Relaxed structures: Ti2NbVO8

In Ti2NbVO8, one Ti atom in 8 was replaced by Zr or Ru. All runs used one cell of 48 atoms, in which the atoms and the lattice relaxed.

Ti2NbVO8 (Immm), spin-polarized, relaxed in r2SCAN:
{"group": "Immm", "cell": {"a": 5.969, "b": 6.541, "c": 6.582}, "sites": [["Nb", "2b", 0, 0.5, 0.5], ["O", "4g", 0, 0.305, 0], ["O", "4h", 0, 0.1942, 0.5], ["O", "8m", 0.2465, 0.5, 0.299], ["Ti", "4f", 0.2446, 0.5, 0], ["V", "2a", 0, 0, 0]]}

Zr substituting for Ti in Ti2NbVO8 (Immm), 1 in 8, spin-polarized, relaxed in r2SCAN:
{"group": "Fmm2", "cell": {"a": 13.117, "b": 13.223, "c": 12.029}, "sites": [["Nb", "8c", 0, 0.2458, 0.998], ["Nb", "8d", 0.248, 0, 0.2511], ["O", "8c", 0, 0.1478, 0.1212], ["O", "8c", 0, 0.1486, 0.8772], ["O", "8c", 0, 0.1506, 0.376], ["O", "8c", 0, 0.157, 0.6247], ["O", "8d", 0.0971, 0, 0.2481], ["O", "8d", 0.098, 0, 0.0019], ["O", "8d", 0.0994, 0, 0.7596], ["O", "8d", 0.0997, 0, 0.4902], ["O", "16e", 0.1529, 0.2487, 0.2494], ["O", "16e", 0.1531, 0.2496, 0.9994], ["O", "16e", 0.247, 0.0996, 0.6271], ["O", "16e", 0.2498, 0.1009, 0.3726], ["Ti", "4a", 0, 0, 0.123], ["Ti", "4a", 0, 0, 0.3761], ["Ti", "4a", 0, 0, 0.8827], ["Ti", "8b", 0.25, 0.25, 0.1288], ["Ti", "8b", 0.25, 0.25, 0.373], ["V", "8c", 0, 0.2468, 0.2506], ["V", "8d", 0.2494, 0, 0.999], ["Zr", "4a", 0, 0, 0.6256]]}

Zr substituting for Ti in Ti2NbVO8 (Immm), 1 in 8, spin-polarized, relaxed in PBEsol:
{"group": "Fmm2", "cell": {"a": 13.083, "b": 13.221, "c": 11.881}, "sites": [["Nb", "8c", 0, 0.2464, 0.9977], ["Nb", "8d", 0.2485, 0, 0.2511], ["O", "8c", 0, 0.1494, 0.126], ["O", "8c", 0, 0.1498, 0.8727], ["O", "8c", 0, 0.151, 0.375], ["O", "8c", 0, 0.1568, 0.6257], ["O", "8d", 0.0975, 0, 0.2482], ["O", "8d", 0.0989, 0, 0.0022], ["O", "8d", 0.0996, 0, 0.7594], ["O", "8d", 0.1008, 0, 0.4901], ["O", "16e", 0.1518, 0.2486, 0.2498], ["O", "16e", 0.1527, 0.2486, 0], ["O", "16e", 0.2472, 0.0989, 0.6245], ["O", "16e", 0.25, 0.1001, 0.8758], ["Ti", "4a", 0, 0, 0.1231], ["Ti", "4a", 0, 0, 0.3743], ["Ti", "4a", 0, 0, 0.8822], ["Ti", "8b", 0.25, 0.25, 0.1272], ["Ti", "8b", 0.25, 0.25, 0.3725], ["V", "8c", 0, 0.2467, 0.2508], ["V", "8d", 0.2499, 0, 0.9991], ["Zr", "4a", 0, 0, 0.6247]]}

Ru substituting for Ti in Ti2NbVO8 (Immm), 1 in 8, spin-polarized, relaxed in r2SCAN (doubtful):
{"group": "Fmm2", "cell": {"a": 13.104, "b": 13.17, "c": 11.899}, "sites": [["Nb", "8c", 0, 0.2495, 0.9994], ["Nb", "8d", 0.246, 0, 0.7498], ["O", "8c", 0, 0.1493, 0.3789], ["O", "8c", 0, 0.1501, 0.8724], ["O", "8c", 0, 0.1504, 0.1251], ["O", "8c", 0, 0.1505, 0.6203], ["O", "8d", 0.0969, 0, 0.251], ["O", "8d", 0.0979, 0, 0.9996], ["O", "8d", 0.0986, 0, 0.7509], ["O", "8d", 0.1077, 0, 0.4965], ["O", "16e", 0.1523, 0.25, 0.2491], ["O", "16e", 0.1531, 0.2484, 0.9993], ["O", "16e", 0.249, 0.0999, 0.125], ["O", "16e", 0.2492, 0.1004, 0.8738], ["Ru", "4a", 0, 0, 0.6195], ["Ti", "4a", 0, 0, 0.1342], ["Ti", "4a", 0, 0, 0.3881], ["Ti", "4a", 0, 0, 0.8832], ["Ti", "8b", 0.25, 0.25, 0.1273], ["Ti", "8b", 0.25, 0.25, 0.3728], ["V", "8c", 0, 0.2488, 0.749], ["V", "8d", 0.2494, 0, 0.9999]]}

Ru substituting for Ti in Ti2NbVO8 (Immm), 1 in 8, spin-polarized, relaxed in PBEsol:
{"group": "Fmm2", "cell": {"a": 13.091, "b": 13.177, "c": 11.725}, "sites": [["Nb", "8c", 0, 0.2489, 0.9987], ["Nb", "8d", 0.2479, 0, 0.7506], ["O", "8c", 0, 0.1503, 0.1254], ["O", "8c", 0, 0.1503, 0.8716], ["O", "8c", 0, 0.1505, 0.3742], ["O", "8c", 0, 0.1513, 0.626], ["O", "8d", 0.0975, 0, 0.9993], ["O", "8d", 0.0976, 0, 0.2516], ["O", "8d", 0.0992, 0, 0.7492], ["O", "8d", 0.1095, 0, 0.4976], ["O", "16e", 0.1513, 0.2498, 0.2495], ["O", "16e", 0.1526, 0.2492, 0.4997], ["O", "16e", 0.248, 0.0997, 0.1229], ["O", "16e", 0.248, 0.1001, 0.8766], ["Ru", "4a", 0, 0, 0.6179], ["Ti", "4a", 0, 0, 0.1322], ["Ti", "4a", 0, 0, 0.3899], ["Ti", "4a", 0, 0, 0.8796], ["Ti", "8b", 0.25, 0.25, 0.1272], ["Ti", "8b", 0.25, 0.25, 0.3734], ["V", "8c", 0, 0.2483, 0.7475], ["V", "8d", 0.2486, 0, 0.0007]]}
